Relaxed structures: InScAsI

Hydrostatic pressure was applied to InScAsI. The atoms and the lattice relaxed at each pressure.

InScAsI (P-6m2), unstable to distortion according to a learned potential, relaxed in rev-vdW-DF2 (VASP):
{"group": "P-6m2", "cell": {"a": 3.998, "c": 18.662}, "sites": [["As", "2i", "2/3", "1/3", 0.0645], ["I", "2h", "1/3", "2/3", 0.2374], ["In", "2i", "2/3", "1/3", 0.4199], ["Sc", "2g", 0, 0, 0.1323]]}

InScAsI (P-6m2), at 1 GPa, relaxed in rev-vdW-DF2 (VASP):
{"group": "P-6m2", "cell": {"a": 3.962, "c": 17.728}, "sites": [["As", "2i", "2/3", "1/3", 0.0683], ["I", "2h", "1/3", "2/3", 0.252], ["In", "2i", "2/3", "1/3", 0.4172], ["Sc", "2g", 0, 0, 0.1395]]}

InScAsI (P-6m2), at 2 GPa, relaxed in rev-vdW-DF2 (VASP):
{"group": "P-6m2", "cell": {"a": 3.918, "c": 17.535}, "sites": [["As", "2i", "2/3", "1/3", 0.0689], ["I", "2h", "1/3", "2/3", 0.2558], ["In", "2i", "2/3", "1/3", 0.4172], ["Sc", "2g", 0, 0, 0.1418]]}

InScAsI (P-6m2), at 3 GPa, relaxed in rev-vdW-DF2 (VASP):
{"group": "P-6m2", "cell": {"a": 3.877, "c": 17.414}, "sites": [["As", "2i", "2/3", "1/3", 0.069], ["I", "2h", "1/3", "2/3", 0.2583], ["In", "2i", "2/3", "1/3", 0.4172], ["Sc", "2g", 0, 0, 0.1435]]}
